Relaxed structures: SiC

Biaxial strain was applied to SiC in the (001) plane. Positive strain is tensile. The atoms and the rest of the lattice relaxed, so that the only stress is the imposed one.

SiC (F-43m), +3% biaxial strain in the (001) plane, relaxed in PBEsol (VASP):
{"group": "I-4m2", "cell": {"a": 3.175, "c": 4.263}, "sites": [["C", "2a", 0, 0, 0], ["Si", "2d", 0, 0.5, 0.75]]}

SiC (F-43m), +4.5% biaxial strain in the (001) plane, relaxed in PBEsol (VASP):
{"group": "I-4m2", "cell": {"a": 3.221, "c": 4.213}, "sites": [["C", "2a", 0, 0, 0], ["Si", "2d", 0, 0.5, 0.75]]}

SiC (F-43m), +4.5% biaxial strain in the (001) plane, other dimensions held, relaxed in PBEsol (VASP):
{"group": "I-4m2", "cell": {"a": 3.221, "c": 4.359}, "sites": [["C", "2a", 0, 0, 0], ["Si", "2d", 0, 0.5, 0.75]]}
